Relaxed structures: BaCu2Se2

Biaxial strain was applied to BaCu2Se2 in the (001) plane. Positive strain is tensile. The atoms and the rest of the lattice relaxed, so that the only stress is the imposed one.

BaCu2Se2 (Pnma), relaxed in BEEF-vdW (VASP):
{"group": "Pnma", "cell": {"a": 9.737, "b": 4.272, "c": 10.967}, "sites": [["Ba", "4c", 0.2421, 0.25, 0.8212], ["Cu", "4c", 0.0615, 0.25, 0.1108], ["Cu", "4c", 0.0767, 0.25, 0.5413], ["Se", "4c", 0.0207, 0.75, 0.6719], ["Se", "4c", 0.1618, 0.75, 0.0368]]}

BaCu2Se2 (Pnma), relaxed in LDA (GPAW):
{"group": "Pnma", "cell": {"a": 9.318, "b": 4.115, "c": 10.564}, "sites": [["Ba", "4c", 0.243, 0.25, 0.8241], ["Cu", "4c", 0.0534, 0.25, 0.1143], ["Cu", "4c", 0.0796, 0.25, 0.543], ["Se", "4c", 0.0256, 0.75, 0.668], ["Se", "4c", 0.1568, 0.75, 0.0397]]}

BaCu2Se2 (Pnma), -1.5% biaxial strain in the (001) plane, relaxed in r2SCAN (VASP):
{"group": "Pnma", "cell": {"a": 9.445, "b": 4.135, "c": 10.897}, "sites": [["Ba", "4c", 0.2391, 0.25, 0.8215], ["Cu", "4c", 0.0551, 0.25, 0.1121], ["Cu", "4c", 0.0769, 0.25, 0.5431], ["Se", "4c", 0.0192, 0.75, 0.6696], ["Se", "4c", 0.1599, 0.75, 0.039]]}

BaCu2Se2 (Pnma), -1.5% biaxial strain in the (001) plane, relaxed in PBEsol (VASP):
{"group": "Pnma", "cell": {"a": 9.284, "b": 4.086, "c": 10.762}, "sites": [["Ba", "4c", 0.2412, 0.25, 0.822], ["Cu", "4c", 0.0541, 0.25, 0.1144], ["Cu", "4c", 0.0777, 0.25, 0.5423], ["Se", "4c", 0.0237, 0.75, 0.6692], ["Se", "4c", 0.1585, 0.75, 0.0385]]}

BaCu2Se2 (Pnma), -1.5% biaxial strain in the (001) plane, relaxed in LDA (GPAW):
{"group": "Pnma", "cell": {"a": 9.179, "b": 4.053, "c": 10.685}, "sites": [["Ba", "4c", 0.2406, 0.25, 0.8227], ["Cu", "4c", 0.0541, 0.25, 0.116], ["Cu", "4c", 0.0782, 0.25, 0.5425], ["Se", "4c", 0.0241, 0.75, 0.6683], ["Se", "4c", 0.1573, 0.75, 0.0393]]}

BaCu2Se2 (Pnma), +1.5% biaxial strain in the (001) plane, relaxed in r2SCAN (VASP):
{"group": "Pnma", "cell": {"a": 9.733, "b": 4.261, "c": 10.67}, "sites": [["Ba", "4c", 0.244, 0.25, 0.8243], ["Cu", "4c", 0.0551, 0.25, 0.1104], ["Cu", "4c", 0.0794, 0.25, 0.5434], ["Se", "4c", 0.0228, 0.75, 0.6687], ["Se", "4c", 0.1586, 0.75, 0.0391]]}

BaCu2Se2 (Pnma), +1.5% biaxial strain in the (001) plane, relaxed in PBEsol (VASP):
{"group": "Pnma", "cell": {"a": 9.567, "b": 4.211, "c": 10.531}, "sites": [["Ba", "4c", 0.2458, 0.25, 0.8253], ["Cu", "4c", 0.0527, 0.25, 0.1112], ["Cu", "4c", 0.0802, 0.25, 0.5435], ["Se", "4c", 0.0268, 0.75, 0.6685], ["Se", "4c", 0.1577, 0.75, 0.0394]]}

BaCu2Se2 (Pnma), +1.5% biaxial strain in the (001) plane, relaxed in LDA (GPAW):
{"group": "Pnma", "cell": {"a": 9.458, "b": 4.177, "c": 10.447}, "sites": [["Ba", "4c", 0.2454, 0.25, 0.8261], ["Cu", "4c", 0.0526, 0.25, 0.1132], ["Cu", "4c", 0.0815, 0.25, 0.5439], ["Se", "4c", 0.0272, 0.75, 0.6673], ["Se", "4c", 0.156, 0.75, 0.0402]]}

BaCu2Se2 (Pnma), +3% biaxial strain in the (001) plane, relaxed in r2SCAN (VASP):
{"group": "Pnma", "cell": {"a": 9.877, "b": 4.324, "c": 10.549}, "sites": [["Ba", "4c", 0.2476, 0.25, 0.8268], ["Cu", "4c", 0.0511, 0.25, 0.109], ["Cu", "4c", 0.0821, 0.25, 0.5447], ["Se", "4c", 0.025, 0.75, 0.6674], ["Se", "4c", 0.1573, 0.75, 0.0398]]}

BaCu2Se2 (Pnma), +3% biaxial strain in the (001) plane, relaxed in PBEsol (VASP):
{"group": "Pnma", "cell": {"a": 9.708, "b": 4.273, "c": 10.413}, "sites": [["Ba", "4c", 0.2486, 0.25, 0.8279], ["Cu", "4c", 0.0514, 0.25, 0.1106], ["Cu", "4c", 0.0826, 0.25, 0.5445], ["Se", "4c", 0.0285, 0.75, 0.6673], ["Se", "4c", 0.1565, 0.75, 0.0402]]}

BaCu2Se2 (Pnma), +3% biaxial strain in the (001) plane, relaxed in BEEF-vdW (VASP):
{"group": "Pnma", "cell": {"a": 10.026, "b": 4.402, "c": 10.729}, "sites": [["Ba", "4c", 0.2482, 0.25, 0.8246], ["Cu", "4c", 0.0587, 0.25, 0.1088], ["Cu", "4c", 0.0795, 0.25, 0.5421], ["Se", "4c", 0.025, 0.75, 0.6705], ["Se", "4c", 0.1603, 0.75, 0.037]]}

BaCu2Se2 (Pnma), +3% biaxial strain in the (001) plane, relaxed in LDA (GPAW):
{"group": "Pnma", "cell": {"a": 9.598, "b": 4.238, "c": 10.327}, "sites": [["Ba", "4c", 0.2481, 0.25, 0.8289], ["Cu", "4c", 0.051, 0.25, 0.1127], ["Cu", "4c", 0.0844, 0.25, 0.5451], ["Se", "4c", 0.0289, 0.75, 0.6659], ["Se", "4c", 0.1546, 0.75, 0.0412]]}

BaCu2Se2 (Pnma), +3% biaxial strain in the (001) plane, other dimensions held, relaxed in r2SCAN (VASP):
{"group": "Pnma", "cell": {"a": 9.877, "b": 4.324, "c": 10.781}, "sites": [["Ba", "4c", 0.2438, 0.25, 0.8245], ["Cu", "4c", 0.0546, 0.25, 0.1103], ["Cu", "4c", 0.081, 0.25, 0.5433], ["Se", "4c", 0.021, 0.75, 0.6678], ["Se", "4c", 0.1579, 0.75, 0.0394]]}

BaCu2Se2 (Pnma), +3% biaxial strain in the (001) plane, other dimensions held, relaxed in PBEsol (VASP):
{"group": "Pnma", "cell": {"a": 9.708, "b": 4.273, "c": 10.641}, "sites": [["Ba", "4c", 0.2453, 0.25, 0.8253], ["Cu", "4c", 0.0525, 0.25, 0.1107], ["Cu", "4c", 0.0808, 0.25, 0.5433], ["Se", "4c", 0.0247, 0.75, 0.6678], ["Se", "4c", 0.1573, 0.75, 0.0396]]}

BaCu2Se2 (Pnma), +3% biaxial strain in the (001) plane, other dimensions held, relaxed in LDA (GPAW):
{"group": "Pnma", "cell": {"a": 9.598, "b": 4.238, "c": 10.565}, "sites": [["Ba", "4c", 0.2447, 0.25, 0.8262], ["Cu", "4c", 0.0523, 0.25, 0.1126], ["Cu", "4c", 0.0821, 0.25, 0.544], ["Se", "4c", 0.0248, 0.75, 0.6666], ["Se", "4c", 0.1556, 0.75, 0.0406]]}
